Relaxed structures: CaMgIn

One point defect at a time was put into CaMgIn: Mg vacancy; Ca-on-Mg antisite; Ca vacancy. The perfect cell has 24 atoms. Its lattice was held, and the atoms relaxed.

A neutral Mg vacancy in CaMgIn (Pnma), 24-atom cell, relaxed in r2SCAN:
23
Lattice="-7.7785 4.8506 0 7.7785 4.8506 0 0 4.8506 -8.7528" pbc="T T T"
Mg 5.18 10.914 -8.139
In 2.209 6.063 -7.898
In 2.158 10.914 -7.813
Ca -0.06 8.511 -7.009
Ca -0.06 13.317 -7.009
Ca 3.871 8.392 -6.178
Ca -3.907 8.585 -6.178
In -1.732 6.063 -5.34
In -1.593 10.914 -5.202
Mg 1.3 6.063 -5.01
Mg 1.419 10.914 -4.995
Mg -1.322 3.702 -3.729
Mg -1.322 8.425 -3.729
In 1.731 3.64 -3.477
In 1.731 8.487 -3.477
Ca 3.949 6.063 -2.697
Ca -3.827 6.063 -2.581
Ca 0.076 1.213 -1.735
Ca 0.055 6.063 -1.67
In -2.245 3.708 -0.851
In -2.245 8.419 -0.851
Mg 2.52 3.676 -0.636
Mg 2.52 8.451 -0.636

A neutral Mg vacancy in CaMgIn (Pnma), 24-atom cell, relaxed in PBEsol:
23
Lattice="-7.6625 4.8147 0 7.6625 4.8147 0 0 4.8147 -8.7149" pbc="T T T"
Mg 5.128 10.833 -8.113
In 2.216 6.018 -7.86
In 2.125 10.833 -7.765
Ca -0.055 8.438 -6.974
Ca -0.055 13.229 -6.974
Ca 3.807 8.351 -6.147
Ca -3.856 8.501 -6.147
In -1.723 6.018 -5.313
In -1.611 10.833 -5.25
Mg 1.3 6.018 -4.996
Mg 1.39 10.833 -4.966
Mg -1.323 3.656 -3.712
Mg -1.323 8.381 -3.712
In 1.711 3.615 -3.456
In 1.711 8.422 -3.456
Ca 3.902 6.018 -2.686
Ca -3.773 6.018 -2.574
Ca 0.083 1.204 -1.715
Ca 0.057 6.018 -1.67
In -2.199 3.71 -0.831
In -2.199 8.327 -0.831
Mg 2.469 3.654 -0.636
Mg 2.469 8.383 -0.636

A neutral Ca-on-Mg antisite in CaMgIn (Pnma), 24-atom cell, relaxed in r2SCAN:
24
Lattice="-7.7785 4.8506 0 7.7785 4.8506 0 0 4.8506 -8.7528" pbc="T T T"
Mg 5.08 10.914 -8.22
Ca -2.664 10.914 -8.099
In 2.021 6.063 -7.751
In 2.048 10.914 -7.788
Ca -0.082 8.452 -7.079
Ca -0.082 13.376 -7.079
Ca -4.025 8.405 -5.989
Ca 3.754 8.572 -5.989
In -1.724 6.063 -5.402
In -1.642 10.914 -5.206
Mg 1.261 6.063 -4.922
Mg 1.283 10.914 -4.944
Mg -1.201 3.677 -3.823
Mg -1.201 8.45 -3.823
In 1.767 3.629 -3.375
In 1.767 8.498 -3.375
Ca -3.792 6.063 -2.745
Ca 3.978 6.063 -2.734
Ca 0.091 1.213 -1.733
Ca 0.13 6.063 -1.711
In -2.147 3.581 -1.076
In -2.147 8.545 -1.076
Mg -5.125 3.643 -0.546
Mg 2.653 3.633 -0.546

A neutral Ca-on-Mg antisite in CaMgIn (Pnma), 24-atom cell, relaxed in PBEsol:
24
Lattice="-7.6625 4.8147 0 7.6625 4.8147 0 0 4.8147 -8.7149" pbc="T T T"
Mg 5.023 10.833 -8.189
Ca -2.649 10.833 -8.085
In 1.949 6.018 -7.697
In 2.012 10.833 -7.737
Ca -0.098 8.407 -7.048
Ca -0.098 13.259 -7.048
Ca -3.968 8.352 -5.961
Ca 3.695 8.5 -5.961
In -1.704 6.018 -5.399
In -1.648 10.833 -5.21
Mg 1.253 6.018 -4.887
Mg 1.27 10.833 -4.915
Mg -1.185 3.649 -3.818
Mg -1.185 8.388 -3.818
In 1.763 3.6 -3.342
In 1.763 8.436 -3.342
Ca -3.716 6.018 -2.746
Ca 3.928 6.018 -2.716
Ca 0.102 1.204 -1.728
Ca 0.135 6.018 -1.693
In -2.093 3.561 -1.084
In -2.093 8.476 -1.084
Mg -5.059 3.621 -0.535
Mg 2.603 3.601 -0.535

A neutral Ca vacancy in CaMgIn (Pnma), 24-atom cell, relaxed in r2SCAN:
23
Lattice="-7.7785 4.8506 0 7.7785 4.8506 0 0 4.8506 -8.7528" pbc="T T T"
Mg 5.027 10.914 -8.271
Mg -2.642 10.914 -8.17
In 2.166 6.063 -7.786
In 2.039 10.914 -7.713
Ca -0.097 8.429 -7.086
Ca -0.097 13.399 -7.086
Ca -3.976 8.503 -6.059
Ca 3.802 8.474 -6.059
In -1.772 6.063 -5.392
In -1.593 10.914 -5.37
Mg 1.263 6.063 -4.923
Mg 1.363 10.914 -4.911
Mg -1.264 3.674 -3.805
Mg -1.264 8.453 -3.805
In 1.753 3.649 -3.376
In 1.753 8.477 -3.376
Ca -3.8 6.063 -2.659
Ca 0.075 1.213 -1.664
Ca 0.094 6.063 -1.676
In -2.172 3.643 -0.997
In -2.172 8.483 -0.997
Mg -5.126 3.565 -0.579
Mg 2.652 3.711 -0.579

A neutral Ca vacancy in CaMgIn (Pnma), 24-atom cell, relaxed in PBEsol:
23
Lattice="-7.6625 4.8147 0 7.6625 4.8147 0 0 4.8147 -8.7149" pbc="T T T"
Mg 4.957 10.833 -8.24
Mg -2.593 10.833 -8.145
In 2.114 6.018 -7.739
In 1.988 10.833 -7.663
Ca -0.11 8.367 -7.057
Ca -0.11 13.299 -7.057
Ca -3.925 8.44 -6.034
Ca 3.738 8.411 -6.034
In -1.763 6.018 -5.386
In -1.604 10.833 -5.358
Mg 1.258 6.018 -4.899
Mg 1.34 10.833 -4.875
Mg -1.247 3.643 -3.8
Mg -1.247 8.394 -3.8
In 1.76 3.63 -3.344
In 1.76 8.407 -3.344
Ca -3.732 6.018 -2.65
Ca 0.085 1.204 -1.655
Ca 0.105 6.018 -1.672
In -2.12 3.615 -1.011
In -2.12 8.422 -1.011
Mg -5.062 3.544 -0.561
Mg 2.601 3.678 -0.561
